Relaxed structures from a DFT study of B on Ga's site in GaAs (F-43m); neutral

They can include metastable forms, forms that only their symmetry keeps from distorting, and reference structures, such as a clean host or a free molecule. Many lattices were held, and may come from another functional.

A supercell with the defect (32 As, 1 B and 31 Ga atoms), relaxed in r2SCAN:
64
Lattice="0 11.3437 0 -11.3437 0 0 0 0 11.3437" pbc="T T T"
Ga -2.782 2.78 0.01
Ga -5.672 5.671 0
Ga 0 5.67 0
Ga -8.563 8.56 0.01
Ga -5.672 11.341 0
B 0 11.342 0
As -10.085 1.257 1.259
As -1.259 10.083 1.259
As -4.256 1.417 1.418
As -7.118 4.224 1.407
As -1.419 4.254 1.419
As -9.925 7.086 1.419
As -4.226 7.116 1.407
As -7.088 9.923 1.419
Ga -2.782 0.009 2.782
Ga -5.68 2.834 2.836
Ga -0.01 2.78 2.782
Ga -8.508 5.662 2.836
Ga -2.836 5.678 2.836
Ga -5.664 8.506 2.836
Ga -11.333 8.56 2.781
Ga -8.562 11.332 2.782
As -7.118 1.406 4.226
As -9.936 4.224 4.226
As -1.408 7.116 4.226
As -4.226 9.934 4.226
As -1.419 1.417 4.256
As -4.254 4.252 4.254
As -7.09 7.088 4.254
As -9.925 9.923 4.256
Ga -8.508 2.834 5.664
Ga -2.836 2.834 5.68
Ga -5.672 5.67 5.672
Ga 0 5.671 5.672
Ga -8.508 8.506 5.68
Ga -2.836 8.506 5.664
Ga -5.672 11.342 5.672
Ga 0 11.341 5.672
As -9.925 1.417 7.088
As -4.226 1.406 7.118
As -1.408 4.224 7.117
As -7.09 4.252 7.09
As -9.936 7.116 7.118
As -4.254 7.088 7.09
As -7.118 9.934 7.118
As -1.419 9.923 7.088
Ga -5.664 2.834 8.508
Ga -8.508 5.678 8.508
Ga -2.836 5.662 8.508
Ga -5.68 8.506 8.508
Ga -8.562 0.008 8.562
Ga -11.334 2.78 8.562
Ga -0.01 8.56 8.562
Ga -2.782 11.332 8.562
As -7.088 1.417 9.925
As -4.226 4.224 9.936
As -9.925 4.254 9.925
As -7.118 7.116 9.936
As -1.419 7.086 9.925
As -4.256 9.923 9.925
As -1.259 1.257 10.085
As -10.085 10.084 10.085
Ga -8.562 2.78 11.333
Ga -2.781 8.56 11.333

A supercell with the defect (108 As, 1 B and 107 Ga atoms), relaxed in r2SCAN:
216
Lattice="0 17.0155 0 -17.0155 0 0 0 0 17.0155" pbc="T T T"
Ga -11.346 0 0
Ga -5.67 0 0
Ga -8.508 2.833 0
Ga -2.774 2.774 0.011
Ga -11.367 5.648 0
Ga -5.648 5.648 0
Ga 0 5.669 0
Ga -14.183 8.508 0
Ga -8.507 8.508 -0.001
Ga -2.833 8.508 0
Ga 0 11.346 0
Ga -11.368 11.368 0
Ga -5.647 11.368 -0.001
Ga -14.241 14.241 0.011
Ga -8.508 14.183 0
As -15.762 1.254 1.255
As -1.252 15.764 1.252
As -9.928 1.417 1.417
As -4.253 1.417 1.418
As -12.804 4.212 1.408
As -7.088 4.251 1.417
As -1.418 4.253 1.418
As -15.598 7.087 1.417
As -9.937 7.078 1.413
As -4.251 7.088 1.417
As -12.765 9.928 1.417
As -7.078 9.937 1.412
As -1.418 9.928 1.418
As -15.599 12.763 1.418
As -9.928 12.764 1.417
As -4.211 12.804 1.407
As -12.763 15.598 1.418
As -7.088 15.598 1.418
Ga -8.508 0 2.833
Ga -2.773 0.01 2.773
Ga -11.357 2.83 2.83
Ga -5.67 2.836 2.836
Ga -0.011 2.774 2.774
Ga -14.185 5.659 2.83
Ga -8.51 5.67 2.833
Ga -2.836 5.671 2.836
Ga -11.346 8.505 2.833
Ga -5.67 8.511 2.833
Ga 0 8.508 2.833
Ga -14.179 11.345 2.836
Ga -8.505 11.346 2.833
Ga -2.83 11.358 2.83
Ga -17.006 14.242 2.773
Ga -11.345 14.179 2.836
Ga -5.658 14.185 2.83
Ga -14.241 17.004 2.774
As -12.804 1.407 4.211
As -15.608 4.211 4.211
As -9.933 4.248 4.248
As -12.768 7.083 4.248
As -4.248 9.932 4.248
As -7.083 12.767 4.248
As -1.407 12.804 4.211
As -4.211 15.609 4.211
As -7.088 1.416 4.251
As -1.418 1.417 4.253
As -4.254 4.254 4.254
As -7.09 7.09 4.251
As -1.417 7.088 4.251
As -15.599 9.927 4.251
As -9.925 9.925 4.251
As -12.762 12.761 4.254
As -15.599 15.598 4.253
As -9.928 15.599 4.251
Ga -11.368 0 5.648
Ga -5.647 0.001 5.647
Ga 0 5.648 5.648
Ga 0.001 11.368 5.647
Ga 0 0 5.67
Ga -14.185 2.83 5.657
Ga -8.51 2.833 5.67
Ga -2.836 2.836 5.67
Ga -11.346 5.669 5.669
Ga -5.672 5.672 5.672
Ga -14.183 8.505 5.67
Ga -8.508 8.508 5.671
Ga -2.833 8.511 5.67
Ga -11.343 11.343 5.672
Ga -5.669 11.346 5.669
Ga -14.179 14.18 5.67
Ga -8.505 14.183 5.67
Ga -2.83 14.185 5.658
As -15.598 1.417 7.088
As -9.937 1.412 7.079
As -4.251 1.416 7.088
As -12.768 4.248 7.083
As -7.09 4.251 7.09
As -1.417 4.251 7.088
As -15.603 7.078 7.079
As -9.927 7.088 7.089
As -4.251 7.09 7.09
As -12.765 9.925 7.09
As -7.089 9.927 7.089
As -1.412 9.937 7.078
As -15.599 12.765 7.088
As -9.925 12.765 7.09
As -4.248 12.767 7.083
As -12.765 15.599 7.088
As -7.078 15.603 7.078
As -1.418 15.598 7.088
Ga -14.183 0 8.507
Ga -8.507 0 8.507
Ga -2.833 0 8.508
Ga -11.346 2.833 8.505
Ga -5.67 2.833 8.51
Ga 0 2.833 8.508
Ga -14.183 5.67 8.505
Ga -8.508 5.671 8.508
Ga -2.833 5.67 8.51
Ga -11.345 8.508 8.508
Ga -5.671 8.508 8.508
Ga 0.001 8.508 8.507
Ga -14.183 11.346 8.51
Ga -8.508 11.345 8.508
Ga -2.833 11.346 8.505
Ga -11.346 14.183 8.51
Ga -5.67 14.183 8.505
Ga 0 14.183 8.508
As -12.765 1.416 9.928
As -7.079 1.412 9.937
As -1.417 1.417 9.928
As -4.248 4.248 9.933
As -15.599 4.25 9.928
As -9.926 4.25 9.926
As -12.765 7.09 9.926
As -7.089 7.088 9.927
As -1.413 7.078 9.937
As -15.603 9.937 9.937
As -9.927 9.927 9.927
As -4.251 9.925 9.925
As -12.768 12.767 9.933
As -7.09 12.765 9.925
As -1.417 12.764 9.928
As -15.598 15.598 9.928
As -9.937 15.603 9.937
As -4.251 15.599 9.928
Ga 0 0 11.346
Ga -14.18 2.836 11.345
Ga -8.505 2.833 11.346
Ga -11.343 5.672 11.343
Ga -5.669 5.669 11.346
Ga -14.183 8.511 11.346
Ga -8.508 8.508 11.345
Ga -2.833 8.505 11.346
Ga -11.346 11.346 11.346
Ga -5.672 11.343 11.343
Ga -8.51 14.183 11.346
Ga -2.836 14.179 11.345
Ga -11.367 0 11.367
Ga -5.648 0 11.368
Ga -2.83 2.83 11.357
Ga 0 5.648 11.367
Ga 0 11.368 11.368
Ga -14.185 14.185 11.357
As -15.598 1.417 12.764
As -9.928 1.416 12.765
As -4.211 1.407 12.804
As -7.083 4.248 12.768
As -1.408 4.212 12.804
As -12.762 4.254 12.762
As -15.599 7.088 12.765
As -9.926 7.09 12.765
As -4.248 7.083 12.768
As -12.768 9.932 12.768
As -7.09 9.925 12.765
As -1.417 9.928 12.765
As -15.608 12.804 12.804
As -9.933 12.767 12.768
As -4.254 12.761 12.762
As -12.804 15.607 12.804
As -7.088 15.599 12.765
As -1.418 15.598 12.763
Ga -14.24 0.009 14.24
Ga -8.508 0 14.183
Ga -17.006 2.775 14.24
Ga -11.345 2.836 14.18
Ga -5.658 2.83 14.185
Ga -14.18 5.67 14.18
Ga -8.505 5.67 14.183
Ga -2.83 5.658 14.185
Ga -11.346 8.511 14.183
Ga -5.67 8.505 14.183
Ga 0 8.508 14.183
Ga -8.51 11.346 14.183
Ga -2.836 11.345 14.179
Ga -14.185 11.358 14.185
Ga -11.357 14.185 14.185
Ga -5.67 14.18 14.179
Ga -0.011 14.241 14.241
Ga -2.774 17.004 14.241
As -12.764 1.417 15.598
As -7.088 1.417 15.598
As -4.211 4.211 15.609
As -15.598 4.251 15.598
As -9.928 4.25 15.599
As -12.765 7.088 15.599
As -7.079 7.078 15.603
As -1.417 7.087 15.598
As -15.598 9.928 15.598
As -9.937 9.937 15.603
As -4.251 9.927 15.599
As -12.804 12.804 15.608
As -7.088 12.765 15.599
As -1.418 12.763 15.599
As -9.928 15.598 15.598
As -4.253 15.598 15.599
As -1.255 1.254 15.762
As -15.762 15.761 15.762
B -17.013 0.003 17.013
Ga -14.24 2.775 17.006
Ga -2.773 14.242 17.006

A supercell with the defect (32 As, 1 B and 31 Ga atoms), relaxed in HSE06 with r2SCAN's correction to the forces for the k-mesh:
64
Lattice="0 11.3332 0 -11.3332 0 0 0 0 11.3332" pbc="T T T"
Ga -5.667 -0.001 0
B -0.001 0 0.001
Ga -2.778 2.777 0.01
Ga -5.667 5.667 0
Ga 0 5.666 0
Ga -8.556 8.555 0.01
As -10.078 1.255 1.254
As -1.255 10.079 1.255
As -4.251 1.417 1.417
As -7.111 4.222 1.405
As -1.417 4.251 1.417
As -9.916 7.082 1.417
As -4.221 7.112 1.405
As -7.082 9.916 1.417
Ga -2.778 0.009 2.778
Ga -5.675 2.833 2.833
Ga -0.01 2.777 2.778
Ga -8.5 5.658 2.833
Ga -2.833 5.674 2.833
Ga -5.659 8.5 2.833
Ga -11.324 8.555 2.778
Ga -8.556 11.323 2.778
As -7.111 1.406 4.221
As -9.927 4.222 4.221
As -4.249 4.25 4.249
As -7.083 7.083 4.25
As -1.405 7.112 4.221
As -4.221 9.928 4.221
As -1.417 1.417 4.251
As -9.916 9.916 4.251
Ga -5.667 0 5.667
Ga 0 -0.001 5.667
Ga -8.501 2.833 5.659
Ga -2.833 2.833 5.675
Ga -5.667 5.666 5.667
Ga 0 5.667 5.667
Ga -8.5 8.5 5.675
Ga -2.833 8.5 5.659
As -9.916 1.417 7.081
As -4.221 1.406 7.111
As -7.083 4.25 7.083
As -1.405 4.222 7.111
As -9.927 7.112 7.112
As -4.25 7.083 7.083
As -7.111 9.928 7.111
As -1.417 9.916 7.082
Ga -5.659 2.833 8.501
Ga -8.501 5.674 8.501
Ga -2.833 5.658 8.5
Ga -5.675 8.5 8.5
Ga -8.556 0.009 8.556
Ga -11.324 2.777 8.556
Ga -0.01 8.555 8.556
Ga -2.778 11.323 8.556
As -7.081 1.417 9.916
As -4.221 4.222 9.927
As -9.916 4.251 9.916
As -7.112 7.112 9.927
As -1.417 7.082 9.916
As -4.251 9.916 9.916
As -1.254 1.255 10.078
As -10.078 10.079 10.079
Ga -8.556 2.777 11.324
Ga -2.778 8.555 11.324

A supercell with the defect (32 As, 1 B and 31 Ga atoms), relaxed in PBEsol with r2SCAN's correction to the forces for the k-mesh:
64
Lattice="0 11.3667 0 -11.3667 0 0 0 0 11.3667" pbc="T T T"
Ga -5.684 -0.001 0
Ga -2.783 2.782 0.01
Ga -5.684 5.683 0
Ga 0 5.682 0
Ga -8.585 8.584 0.01
As -1.249 10.118 1.249
As -10.115 1.252 1.252
As -4.265 1.421 1.421
As -7.134 4.233 1.409
As -1.421 4.265 1.421
As -9.945 7.102 1.421
As -4.231 7.135 1.407
As -7.101 9.945 1.422
Ga -2.783 0.009 2.783
Ga -5.692 2.841 2.843
Ga -0.01 2.782 2.783
Ga -8.526 5.674 2.843
Ga -2.842 5.692 2.842
Ga -5.675 8.524 2.843
Ga -11.358 8.584 2.782
Ga -8.584 11.356 2.783
As -7.134 1.409 4.232
As -9.958 4.233 4.232
As -1.407 7.135 4.231
As -4.232 9.959 4.232
As -1.421 1.421 4.265
As -4.262 4.263 4.262
As -7.104 7.104 4.262
As -9.945 9.945 4.264
Ga -5.684 0 5.684
Ga 0 -0.001 5.684
Ga -8.525 2.841 5.675
Ga -2.843 2.841 5.692
Ga -5.684 5.682 5.684
Ga 0 5.683 5.684
Ga -8.525 8.524 5.692
Ga -2.843 8.524 5.675
As -9.945 1.422 7.102
As -4.232 1.409 7.134
As -1.409 4.233 7.134
As -7.104 4.263 7.104
As -9.958 7.135 7.135
As -4.262 7.104 7.104
As -1.421 9.945 7.101
As -7.134 9.958 7.134
Ga -5.675 2.841 8.525
Ga -8.525 5.692 8.525
Ga -2.843 5.674 8.526
Ga -5.692 8.524 8.525
Ga -8.583 0.007 8.583
Ga -11.36 2.783 8.583
Ga -0.01 8.584 8.585
Ga -2.783 11.356 8.584
As -7.102 1.422 9.945
As -9.944 4.264 9.944
As -1.421 7.102 9.945
As -4.264 9.945 9.945
As -4.232 4.233 9.958
As -7.135 7.135 9.958
As -1.252 1.252 10.115
As -10.115 10.115 10.115
B -11.365 0.002 11.365
Ga -8.583 2.783 11.359
Ga -2.782 8.584 11.358
